Crystal record: Sc2Fe (I4/mcm)

This crystal was derived from Zr2Fe (I4/mcm) by replacing Zr by Sc.

The geometry is from PBEsol (VASP, 450 eV cutoff) under symmetry constraints. Values from the machine-learned potential PET-OMAD-S and LDA (ABINIT) follow a separate relaxation.

Computing times, on virtual CPUs of a shared Intel Xeon server
Method | k-points | One run
PBEsol (VASP) | 9×9×9 | not given
LDA (ABINIT) | 9×9×9 | 6.2 min on 16 CPUs
PET-OMAD-S | n/a | under 1 s on 1 CPU
One run is the wall time to compute the 6-atom cell from scratch, at fixed geometry with those k-points, plus any analysis of its bands, orbitals and charges, which differs between methods.

The properties listed below are for a state with no moment on Fe. The density of states is a broadened average over interpolated bands, and can be 20% or more from the value at the Fermi level itself.

Property | PBEsol | PET-OMAD-S | LDA
Formation energy (eV/atom) | −0.095 | n/a | −0.137
Volume per atom (Å³) | 17.80 | 17.83 | 17.06
Bulk modulus (GPa) | 94 | 88 | n/a
Density of states at E_F (states/eV per atom) | 1.04 | n/a | 0.98
Shear modulus (GPa) | 22 | 22 | n/a
Debye temperature from elasticity (K) | 284 | 282 | n/a
Highest phonon at Γ (cm⁻¹) | 270 | 255 | n/a

It has no band gap in PBEsol, and the states at the Fermi level are mainly Fe d and Sc d.

At 0 K, PBEsol finds it unstable, with imaginary vibration at the zone centre (down to 44i cm⁻¹).

The crystal is tetragonal (I4/mcm). Its primitive cell in extended XYZ format, in Å:
6
Lattice="-3.085 3.085 2.8058 3.085 -3.085 2.8058 3.085 3.085 -2.8058" pbc="T T T"
Fe 0 0 1.403
Fe 0 0 4.209
Sc 1.1 4.185 0
Sc 1.1 1.985 2.806
Sc 1.985 1.1 0
Sc 1.985 -1.1 2.806